Relaxed structures: Cd2Sn2PSb3

In Cd2Sn2PSb3, a fraction x of the Sn atoms was replaced by Pb. Every composition used one cell of 8 atoms with 2 of these sites, and the atoms and the lattice relaxed.

Cd2Sn2PSb3 (C2), relaxed in TM (VASP):
{"group": "C2", "cell": {"a": 13.901, "b": 6.398, "c": 6.317, "beta": 116.09}, "sites": [["Cd", "4c", 0.1138, 0.9983, 0.8389], ["P", "2b", 0, 0.2424, 0.5], ["Sb", "2a", 0, 0.7261, 0], ["Sb", "4c", 0.2496, 0.2243, 0.2397], ["Sn", "4c", 0.1214, 0.4645, 0.3856]]}

Cd2Sn2PSb3 (C2), relaxed in HISS (our DFT code):
{"group": "C2", "cell": {"a": 13.937, "b": 6.394, "c": 6.335, "beta": 116.22}, "sites": [["Cd", "4c", 0.1156, 0.9991, 0.8436], ["P", "2b", 0, 0.2418, 0.5], ["Sb", "2a", 0, 0.7234, 0], ["Sb", "4c", 0.2498, 0.7257, 0.7537], ["Sn", "4c", 0.1204, 0.4638, 0.3848]]}

Cd2SnPbPSb3 (P1), relaxed in TM (VASP):
8
Lattice="7.0345 -3.2119 0.0574 7.0435 3.2315 0.0452 -2.7927 -0.0148 5.6851" pbc="T T T"
Cd 12.006 0.008 1.059
Sb 2.921 1.356 1.351
Pb 7.727 -0.212 2.221
P 5.6 -1.652 2.919
Sn 3.583 -0.244 3.561
Sb 8.439 1.466 4.465
Cd -0.755 -0.018 4.731
Sb 4.227 1.515 5.682

Cd2SnPbPSb3 (P1), relaxed in HSE06 (our DFT code):
8
Lattice="7.09 -3.2288 0.0318 7.0966 3.243 0.0269 -2.8324 -0.0071 5.7452" pbc="T T T"
Cd 12.092 0.012 0.967
Sb 2.912 1.406 1.397
Pb 7.744 -0.221 2.242
P 5.637 -1.698 2.921
Sn 3.641 -0.24 3.563
Sb 8.509 1.508 4.43
Cd -0.774 -0.011 4.835
Sb 4.242 1.486 5.731

Cd2SnPbPSb3 (P1), relaxed in HISS (our DFT code):
8
Lattice="7.0425 -3.2084 0.0229 7.0483 3.2208 0.0199 -2.8195 -0.0052 5.7104" pbc="T T T"
Cd 12.011 0.008 0.938
Sb 2.882 1.407 1.395
Pb 7.682 -0.221 2.222
P 5.597 -1.685 2.894
Sn 3.616 -0.239 3.532
Sb 8.45 1.5 4.381
Cd -0.769 -0.009 4.814
Sb 4.209 1.469 5.689

Cd2Pb2PSb3 (C2), relaxed in r2SCAN (our DFT code):
{"group": "C2", "cell": {"a": 14.387, "b": 6.514, "c": 6.443, "beta": 115.82}, "sites": [["Cd", "4c", 0.1135, 0.9998, 0.8375], ["P", "2b", 0, 0.2306, 0.5], ["Pb", "4c", 0.1225, 0.4636, 0.383], ["Sb", "2a", 0, 0.738, 0], ["Sb", "4c", 0.249, 0.7236, 0.7711]]}

Cd2Pb2PSb3 (C2), relaxed in TM (VASP):
{"group": "C2", "cell": {"a": 14.22, "b": 6.474, "c": 6.369, "beta": 115.43}, "sites": [["Cd", "4c", 0.112, 0.9987, 0.8212], ["P", "2b", 0, 0.2429, 0.5], ["Pb", "4c", 0.1239, 0.4653, 0.3731], ["Sb", "2a", 0, 0.748, 0], ["Sb", "4c", 0.2488, 0.7119, 0.7768]]}

Cd2Pb2PSb3 (C2), relaxed in HSE06 (our DFT code):
{"group": "C2", "cell": {"a": 14.341, "b": 6.511, "c": 6.439, "beta": 115.87}, "sites": [["Cd", "4c", 0.1139, 0.9996, 0.8386], ["P", "2b", 0, 0.2329, 0.5], ["Pb", "4c", 0.1222, 0.4638, 0.383], ["Sb", "2a", 0, 0.7351, 0], ["Sb", "4c", 0.2491, 0.7239, 0.7678]]}

Cd2Pb2PSb3 (C2), relaxed in HISS (our DFT code):
{"group": "C2", "cell": {"a": 14.237, "b": 6.468, "c": 6.403, "beta": 115.98}, "sites": [["Cd", "4c", 0.1143, 0.9995, 0.8405], ["P", "2b", 0, 0.2331, 0.5], ["Pb", "4c", 0.1219, 0.4637, 0.3837], ["Sb", "2a", 0, 0.7335, 0], ["Sb", "4c", 0.2492, 0.7248, 0.7656]]}
